CsRbAs2O5 (P1)

CsRbAs2O5 was built from Cs2Bi2O5 (P1) by replacing 50% of the Cs by Rb in an ordered pattern, then replacing Bi by As.

Structure relaxed by PBEsol in the program VASP. Also run on that structure: the hybrid HSE06 (VASP), r2SCAN (GPAW) and MS-PBEl (VASP).

Computing times, on virtual CPUs of a shared Intel Xeon server
Method | k-points | One run
PBEsol (VASP) | 5×4×4 | not given
r2SCAN (GPAW) | 5×4×4 | 17 min on 2 CPUs
MS-PBEl (VASP) | 5×4×4 | not given
DD-r2SCANH (VASP) | 3×3×2 | not given
HSE06 (VASP) | 3×3×2 | not given
One run is the wall time to compute the 9-atom cell from scratch, at fixed geometry with those k-points, plus any analysis of its bands, orbitals and charges, which differs between methods. One run of DD-r2SCANH (VASP) leaves out the run for its permittivity.

MS-PBEl is a meta-GGA “made simple”, meant for molecules on metals. MS-PBEl typically makes a semiconductor's gap 0.7 eV too narrow.

The crystal is triclinic (P1). Its primitive cell in fractional coordinates:
a, b, c = 5.136, 6.759, 6.369 Å; α, β, γ = 61.6°, 71.97°, 63.2°
O 0.0843 0.4679 0.803
O 0.1065 0.8566 0.4859
O 0.5173 0.5721 0.839
O 0.6138 0.9552 0.787
O 0.6917 0.7777 0.4134
Rb 0.02 0.0039 0.9728
Cs 0.2191 0.3062 0.3069
As 0.4225 0.5798 0.5825
As 0.7917 0.7395 0.6762

Cs has 4 O at 2.96 to 3.16 Å; Rb has 6 O at 2.84 to 3.17 Å.

Band gap (eV): PBEsol gives 3.70, HSE06 gives 5.32, r2SCAN gives 4.32, MS-PBEl gives 4.23
Formation energy (eV/atom): PBEsol gives −1.580
Volume per atom (Å³): PBEsol gives 19.15
Harmonic-mean electron mass (m_e): PBEsol gives 1.136, r2SCAN gives 1.153, MS-PBEl gives 1.246
Harmonic-mean hole mass (m_e): r2SCAN gives 3.87

In PBEsol the gap is indirect; the valence edge is mainly O p; the conduction edge is mainly O p and As s. The hybrid DD-r2SCANH in the program VASP disagrees on the band gap, giving 6.89 eV. The machine-learned potential MACE-MPA-0 has no result, as it relaxes the parent to another structure.